Computed properties of Ag3Cu3N2 (P-4m2)

The starting structure is that of Cu3N (Pm-3m), with half of the Cu replaced by Ag in one ordered arrangement.

VASP relaxed the cell in PBE, with PBE PAW potentials (N, Cu, Ag), a 520 eV cutoff, Gaussian smearing of 0.02 eV. That geometry also served for the hybrid HSE06+D3(BJ) (VASP) and r2SCAN (VASP). A copy was also relaxed with the machine-learned potential PET-OMat-S.

Computing times, on virtual CPUs of a shared server
Method | k-points | One run
PBE (VASP) | 7×7×3 | 98 s on 1 CPU
r2SCAN (VASP) | 7×7×3 | 4 min on 2 CPUs
HSE06+D3(BJ) (VASP) | 4×4×2 | 7.9 min on 8 CPUs
PET-OMat-S | n/a | under 1 s on 1 CPU
One run is the wall time to compute the 8-atom cell from scratch, at fixed geometry with those k-points, plus any analysis of its bands, orbitals and charges, which differs between methods.

Band gap (eV): PBE gives 0.51, HSE06+D3(BJ) gives 1.37, r2SCAN gives 0.65
Formation energy (eV/atom): PBE gives 0.525, PET-OMat-S gives 0.498
Volume per atom (Å³): PBE gives 17.08, PET-OMat-S gives 17.00
Bulk modulus (GPa): PBE gives 89, PET-OMat-S gives 88
Harmonic-mean electron mass (m_e): PBE gives 0.614
Harmonic-mean hole mass (m_e): PBE gives 0.27
Shear modulus (GPa): PBE gives 24, PET-OMat-S gives 23
Debye temperature from elasticity (K): PBE gives 247, PET-OMat-S gives 245
Highest TO phonon at Γ (cm⁻¹): PBE gives 690, PET-OMat-S gives 693

In PBE the gap is indirect; the conduction edge is mainly Cu d, Ag d and N s.

At 0 K, PBE finds a vibration that is very soft or unstable. In PBE it is unstable against its elements.

Tetragonal, P-4m2 (No. 115), with a = 4.092 Å, c = 8.158 Å
N 2e (0, 0, 0.233)
Cu 2g (1/2, 0, 0.231), 1a (0, 0, 0)
Ag 2g (0, 1/2, 0.238), 1d (0, 0, 1/2)